Crystal record: SiZr2N (Immm)

SiZr2N was built from HfZr2N (Immm) by replacing Hf by Ti, then replacing Ti by Si.

Structure relaxed by r2SCAN in the program VASP. Also run on that structure: RPA@r2SCAN (VASP). Relaxed separately: PBEsol (GPAW) and the machine-learned potential MACE-MPA-0.

Computing times, on virtual CPUs of a shared Intel Xeon server
Method | k-points | One run
r2SCAN (VASP) | 11×11×11 | not given
PBEsol (GPAW) | 11×11×11 | 2.9 min on 8 CPUs
rMS-RPBEl (VASP) | 11×11×11 | not given
RPA@r2SCAN (VASP) | n/a | not given
MACE-MPA-0 | n/a | under 1 s on 1 CPU
One run is the wall time to compute the 4-atom cell from scratch, at fixed geometry with those k-points, plus any analysis of its bands, orbitals and charges, which differs between methods. The RPA's time for a cell covers about twenty starts of its program, on the primitive cell and several k-meshes, which count as one run.

A machine-learned potential finds that this structure, once disturbed, distorts and gains at least 6 meV per atom. The RPA's numerical error is about 5 meV per atom in a crystal with a clear gap and 15 in one without, or at times three times that, so it doesn't resolve smaller differences. The Fermi velocity is from interpolated bands, which at times puts it 10 to 20% too low. The density of states is a broadened average over interpolated bands, and can be 20% or more from the value at the Fermi level itself.

The crystal is orthorhombic, Immm (No. 71), with a = 3.342 Å, b = 3.706 Å, c = 10.142 Å. Its sites are N 2d (0, 1/2, 0); Zr 4i (0, 0, 0.3458); Si 2a (0, 0, 0).

Property | r2SCAN | PBEsol | RPA@r2SCAN | MACE-MPA-0
Formation energy (eV/atom) | −0.635 | −0.688 | −0.548 | −0.728
Volume per atom (Å³) | 15.70 | 15.31 | n/a | 15.66
Bulk modulus (GPa) | n/a | n/a | n/a | 177
Density of states at E_F (states/eV per atom) | 0.50 | 0.55 | n/a | n/a
Mean Fermi velocity (10⁵ m/s) | 3.9 | 3.6 | n/a | n/a

It has no band gap in r2SCAN, and the states at the Fermi level are mainly Zr d.

At 0 K, MACE-MPA-0 finds no imaginary vibration in a supercell of 64 atoms.